Relaxed structures: Cs2SeF2Cl4

In Cs2SeF2Cl4, one Cl atom in 16 was replaced by O, S or Br. All runs used one cell of 36 atoms, in which the atoms and the lattice relaxed.

Cs2SeF2Cl4 (I4/mmm), relaxed in HSE06:
{"group": "I4/mmm", "cell": {"a": 7.288, "c": 10.349}, "sites": [["Cl", "8h", 0.2349, 0.2349, 0], ["Cs", "4d", 0, 0.5, 0.25], ["F", "4e", 0, 0, 0.1835], ["Se", "2a", 0, 0, 0]]}

Cs2SeF2Cl4 (I4/mmm), relaxed in r2SCAN+D3(BJ):
{"group": "I4/mmm", "cell": {"a": 7.023, "c": 10.236}, "sites": [["Cl", "8h", 0.2448, 0.2448, 0], ["Cs", "4d", 0, 0.5, 0.25], ["F", "4e", 0, 0, 0.1875], ["Se", "2a", 0, 0, 0]]}

O substituting for Cl in Cs2SeF2Cl4 (I4/mmm), 1 in 16, spin-polarized, relaxed in HSE06:
{"group": "Imm2", "cell": {"a": 10.145, "b": 20.581, "c": 10.351}, "sites": [["Cl", "2a", 0, 0, 0.2302], ["Cl", "2b", 0, 0.5, 0.2335], ["Cl", "2b", 0, 0.5, 0.7657], ["Cl", "4c", 0.235, 0, 0.9938], ["Cl", "4c", 0.2391, 0.5, 0.0018], ["Cl", "4d", 0, 0.2529, 0.2685], ["Cl", "4d", 0, 0.2532, 0.7363], ["Cl", "8e", 0.2384, 0.2523, 0.5013], ["Cs", "8e", 0.2373, 0.1235, 0.7465], ["Cs", "8e", 0.2459, 0.124, 0.2529], ["F", "4d", 0, 0.0909, 0.9822], ["F", "4d", 0, 0.159, 0.5035], ["F", "4d", 0, 0.3439, 0.5019], ["F", "4d", 0, 0.4079, 0.0024], ["O", "2a", 0, 0, 0.813], ["Se", "2a", 0, 0, 0.9691], ["Se", "2b", 0, 0.5, 0.002], ["Se", "4d", 0, 0.2526, 0.5016]]}

O substituting for Cl in Cs2SeF2Cl4 (I4/mmm), 1 in 16, spin-polarized, relaxed in PBEsol:
{"group": "Imm2", "cell": {"a": 9.823, "b": 20.228, "c": 10.014}, "sites": [["Cl", "2a", 0, 0, 0.2404], ["Cl", "2b", 0, 0.5, 0.2391], ["Cl", "2b", 0, 0.5, 0.7562], ["Cl", "4c", 0.245, 0, 0.9985], ["Cl", "4c", 0.2468, 0.5, 0.9983], ["Cl", "4d", 0, 0.2517, 0.7436], ["Cl", "4d", 0, 0.2543, 0.2601], ["Cl", "8e", 0.2462, 0.2515, 0.5009], ["Cs", "8e", 0.2378, 0.1227, 0.7482], ["Cs", "8e", 0.2453, 0.1249, 0.2509], ["F", "4d", 0, 0.0941, 0.9867], ["F", "4d", 0, 0.1564, 0.5011], ["F", "4d", 0, 0.3465, 0.5045], ["F", "4d", 0, 0.4054, 0.9982], ["O", "2a", 0, 0, 0.8088], ["Se", "2a", 0, 0, 0.9721], ["Se", "2b", 0, 0.5, 0.9984], ["Se", "4d", 0, 0.2523, 0.5014]]}

O substituting for Cl in Cs2SeF2Cl4 (I4/mmm), 1 in 16, spin-polarized, relaxed in r2SCAN:
{"group": "Imm2", "cell": {"a": 9.896, "b": 20.506, "c": 10.123}, "sites": [["Cl", "2a", 0, 0, 0.2403], ["Cl", "2b", 0, 0.5, 0.2391], ["Cl", "2b", 0, 0.5, 0.7584], ["Cl", "4c", 0.2439, 0, 0.9974], ["Cl", "4c", 0.2467, 0.5, 0.9999], ["Cl", "4d", 0, 0.2521, 0.742], ["Cl", "4d", 0, 0.255, 0.2611], ["Cl", "8e", 0.2458, 0.2521, 0.5006], ["Cs", "8e", 0.2368, 0.1227, 0.7473], ["Cs", "8e", 0.2452, 0.1248, 0.252], ["F", "4d", 0, 0.0924, 0.9851], ["F", "4d", 0, 0.1581, 0.4998], ["F", "4d", 0, 0.3453, 0.5041], ["F", "4d", 0, 0.4068, 0.9998], ["O", "2a", 0, 0, 0.811], ["Se", "2a", 0, 0, 0.9712], ["Se", "2b", 0, 0.5, 0.9999], ["Se", "4d", 0, 0.2528, 0.5009]]}

O substituting for Cl in Cs2SeF2Cl4 (I4/mmm), 1 in 16, spin-polarized, relaxed in r2SCAN+D3(BJ):
{"group": "Imm2", "cell": {"a": 9.735, "b": 20.373, "c": 9.996}, "sites": [["Cl", "2a", 0, 0, 0.2439], ["Cl", "2b", 0, 0.5, 0.2419], ["Cl", "2b", 0, 0.5, 0.7561], ["Cl", "4c", 0.2475, 0, 0.9985], ["Cl", "4c", 0.2495, 0, 0.5001], ["Cl", "4d", 0, 0.2525, 0.744], ["Cl", "4d", 0, 0.2557, 0.258], ["Cl", "8e", 0.2493, 0.2523, 0.5003], ["Cs", "8e", 0.2361, 0.1224, 0.7469], ["Cs", "8e", 0.2446, 0.125, 0.2518], ["F", "4d", 0, 0.0931, 0.9866], ["F", "4d", 0, 0.1577, 0.4987], ["F", "4d", 0, 0.3464, 0.5037], ["F", "4d", 0, 0.4061, 0.0003], ["O", "2a", 0, 0, 0.8099], ["Se", "2a", 0, 0, 0.9722], ["Se", "2b", 0, 0.5, 0.0002], ["Se", "4d", 0, 0.2532, 0.5003]]}

S substituting for Cl in Cs2SeF2Cl4 (I4/mmm), 1 in 16, spin-polarized, relaxed in HSE06:
{"group": "Imm2", "cell": {"a": 10.234, "b": 21.015, "c": 10.357}, "sites": [["Cl", "2a", 0, 0, 0.7401], ["Cl", "2b", 0, 0.5, 0.2209], ["Cl", "2b", 0, 0.5, 0.7508], ["Cl", "4c", 0.234, 0, 0.0364], ["Cl", "4c", 0.2365, 0.5, 0.9753], ["Cl", "4d", 0, 0.238, 0.7364], ["Cl", "4d", 0, 0.2657, 0.2723], ["Cl", "8e", 0.2365, 0.2514, 0.5029], ["Cs", "8e", 0.2407, 0.1156, 0.7515], ["Cs", "8e", 0.2442, 0.3646, 0.7562], ["F", "4d", 0, 0.0908, 0.0178], ["F", "4d", 0, 0.1622, 0.4758], ["F", "4d", 0, 0.3412, 0.5283], ["F", "4d", 0, 0.4096, 0.9663], ["S", "2a", 0, 0, 0.2327], ["Se", "2a", 0, 0, 0.0181], ["Se", "2b", 0, 0.5, 0.9734], ["Se", "4d", 0, 0.2517, 0.5021]]}

S substituting for Cl in Cs2SeF2Cl4 (I4/mmm), 1 in 16, spin-polarized, relaxed in PBEsol:
{"group": "Imm2", "cell": {"a": 9.881, "b": 20.637, "c": 9.941}, "sites": [["Cl", "2a", 0, 0, 0.2638], ["Cl", "2b", 0, 0.5, 0.2543], ["Cl", "2b", 0, 0.5, 0.7677], ["Cl", "4c", 0.2431, 0, 0.9732], ["Cl", "4c", 0.2456, 0.5, 0.0176], ["Cl", "4d", 0, 0.2442, 0.2538], ["Cl", "4d", 0, 0.2592, 0.7396], ["Cl", "8e", 0.2448, 0.2511, 0.497], ["Cs", "8e", 0.2406, 0.1196, 0.2469], ["Cs", "8e", 0.2478, 0.3681, 0.2451], ["F", "4d", 0, 0.0941, 0.9963], ["F", "4d", 0, 0.1585, 0.5123], ["F", "4d", 0, 0.3443, 0.4826], ["F", "4d", 0, 0.407, 0.0207], ["S", "2a", 0, 0, 0.7627], ["Se", "2a", 0, 0, 0.9905], ["Se", "2b", 0, 0.5, 0.0174], ["Se", "4d", 0, 0.2515, 0.4979]]}

S substituting for Cl in Cs2SeF2Cl4 (I4/mmm), 1 in 16, spin-polarized, relaxed in r2SCAN:
{"group": "Imm2", "cell": {"a": 10.021, "b": 20.88, "c": 10.041}, "sites": [["Cl", "2a", 0, 0, 0.7346], ["Cl", "2b", 0, 0.5, 0.2328], ["Cl", "2b", 0, 0.5, 0.7475], ["Cl", "4c", 0.2411, 0, 0.0254], ["Cl", "4c", 0.2434, 0.5, 0.983], ["Cl", "4d", 0, 0.2437, 0.7455], ["Cl", "4d", 0, 0.2587, 0.2616], ["Cl", "8e", 0.243, 0.2509, 0.5029], ["Cs", "8e", 0.2414, 0.1192, 0.7524], ["Cs", "8e", 0.2456, 0.368, 0.7545], ["F", "4d", 0, 0.0926, 0.0073], ["F", "4d", 0, 0.1596, 0.4876], ["F", "4d", 0, 0.3428, 0.5173], ["F", "4d", 0, 0.4082, 0.9786], ["S", "2a", 0, 0, 0.2361], ["Se", "2a", 0, 0, 0.0103], ["Se", "2b", 0, 0.5, 0.9827], ["Se", "4d", 0, 0.2512, 0.502]]}

S substituting for Cl in Cs2SeF2Cl4 (I4/mmm), 1 in 16, spin-polarized, relaxed in r2SCAN+D3(BJ):
{"group": "Imm2", "cell": {"a": 9.881, "b": 20.734, "c": 9.881}, "sites": [["Cl", "2a", 0, 0, 0.7326], ["Cl", "2b", 0, 0.5, 0.2384], ["Cl", "2b", 0, 0.5, 0.7464], ["Cl", "4c", 0.2442, 0, 0.0229], ["Cl", "4c", 0.2464, 0.5, 0.9842], ["Cl", "4d", 0, 0.2449, 0.7483], ["Cl", "4d", 0, 0.2574, 0.2574], ["Cl", "8e", 0.2459, 0.2507, 0.5023], ["Cs", "8e", 0.2423, 0.12, 0.7521], ["Cs", "8e", 0.2466, 0.3687, 0.7536], ["F", "4d", 0, 0.0934, 0.0076], ["F", "4d", 0, 0.1587, 0.4895], ["F", "4d", 0, 0.3435, 0.5144], ["F", "4d", 0, 0.4075, 0.9817], ["S", "2a", 0, 0, 0.2402], ["Se", "2a", 0, 0, 0.0104], ["Se", "2b", 0, 0.5, 0.985], ["Se", "4d", 0, 0.2511, 0.5015]]}

Br substituting for Cl in Cs2SeF2Cl4 (I4/mmm), 1 in 16, relaxed in HSE06:
{"group": "Imm2", "cell": {"a": 10.383, "b": 20.728, "c": 10.304}, "sites": [["Br", "2a", 0, 0, 0.2476], ["Cl", "2a", 0, 0, 0.7622], ["Cl", "2b", 0, 0.5, 0.2353], ["Cl", "2b", 0, 0.5, 0.7651], ["Cl", "4c", 0.2329, 0.5, 0.0013], ["Cl", "4c", 0.2334, 0, 0.9973], ["Cl", "4d", 0, 0.2483, 0.7359], ["Cl", "4d", 0, 0.2498, 0.2659], ["Cl", "8e", 0.2333, 0.2494, 0.5], ["Cs", "8e", 0.2435, 0.3739, 0.7491], ["Cs", "8e", 0.2496, 0.1249, 0.7507], ["F", "4d", 0, 0.0916, 0.9941], ["F", "4d", 0, 0.1581, 0.4989], ["F", "4d", 0, 0.3412, 0.5015], ["F", "4d", 0, 0.4083, 0.0015], ["Se", "2a", 0, 0, 0.9969], ["Se", "2b", 0, 0.5, 0.0015], ["Se", "4d", 0, 0.2493, 0.4998]]}

Br substituting for Cl in Cs2SeF2Cl4 (I4/mmm), 1 in 16, relaxed in PBEsol:
{"group": "Imm2", "cell": {"a": 10.068, "b": 20.337, "c": 9.989}, "sites": [["Br", "2a", 0, 0, 0.7451], ["Cl", "2a", 0, 0, 0.2457], ["Cl", "2b", 0, 0.5, 0.2428], ["Cl", "2b", 0, 0.5, 0.7575], ["Cl", "4c", 0.2403, 0.5, 0.9999], ["Cl", "4c", 0.2408, 0, 0.0018], ["Cl", "4d", 0, 0.2479, 0.2566], ["Cl", "4d", 0, 0.2499, 0.7417], ["Cl", "8e", 0.2408, 0.2494, 0.4998], ["Cs", "8e", 0.2437, 0.3737, 0.2511], ["Cs", "8e", 0.2497, 0.1246, 0.2495], ["F", "4d", 0, 0.0944, 0.0048], ["F", "4d", 0, 0.1551, 0.5009], ["F", "4d", 0, 0.3438, 0.497], ["F", "4d", 0, 0.4055, 0.0002], ["Se", "2a", 0, 0, 0.0024], ["Se", "2b", 0, 0.5, 0.9997], ["Se", "4d", 0, 0.2491, 0.4998]]}

Br substituting for Cl in Cs2SeF2Cl4 (I4/mmm), 1 in 16, relaxed in r2SCAN:
{"group": "Imm2", "cell": {"a": 10.166, "b": 20.632, "c": 10.067}, "sites": [["Br", "2a", 0, 0, 0.7458], ["Cl", "2a", 0, 0, 0.2455], ["Cl", "2b", 0, 0.5, 0.2423], ["Cl", "2b", 0, 0.5, 0.7579], ["Cl", "4c", 0.2392, 0.5, 0.9993], ["Cl", "4c", 0.24, 0, 0.0021], ["Cl", "4d", 0, 0.2478, 0.257], ["Cl", "4d", 0, 0.2496, 0.7412], ["Cl", "8e", 0.2398, 0.2492, 0.4998], ["Cs", "8e", 0.2432, 0.3737, 0.2513], ["Cs", "8e", 0.2499, 0.3753, 0.7492], ["F", "4d", 0, 0.0928, 0.0052], ["F", "4d", 0, 0.1566, 0.5009], ["F", "4d", 0, 0.3422, 0.4975], ["F", "4d", 0, 0.4071, 0.9998], ["Se", "2a", 0, 0, 0.0027], ["Se", "2b", 0, 0.5, 0.9994], ["Se", "4d", 0, 0.249, 0.4998]]}

Br substituting for Cl in Cs2SeF2Cl4 (I4/mmm), 1 in 16, relaxed in r2SCAN+D3(BJ):
{"group": "Imm2", "cell": {"a": 10.026, "b": 20.492, "c": 9.914}, "sites": [["Br", "2a", 0, 0, 0.7429], ["Cl", "2a", 0, 0, 0.2491], ["Cl", "2b", 0, 0.5, 0.2456], ["Cl", "2b", 0, 0.5, 0.7545], ["Cl", "4c", 0.2419, 0.5, 0.9991], ["Cl", "4c", 0.2429, 0, 0.002], ["Cl", "4d", 0, 0.2477, 0.2537], ["Cl", "4d", 0, 0.2492, 0.7445], ["Cl", "8e", 0.2427, 0.2491, 0.4998], ["Cs", "8e", 0.2432, 0.3738, 0.2515], ["Cs", "8e", 0.2495, 0.3752, 0.7491], ["F", "4d", 0, 0.0936, 0.0052], ["F", "4d", 0, 0.1557, 0.5005], ["F", "4d", 0, 0.3429, 0.4978], ["F", "4d", 0, 0.4063, 0.9996], ["Se", "2a", 0, 0, 0.0029], ["Se", "2b", 0, 0.5, 0.9992], ["Se", "4d", 0, 0.2488, 0.4998]]}
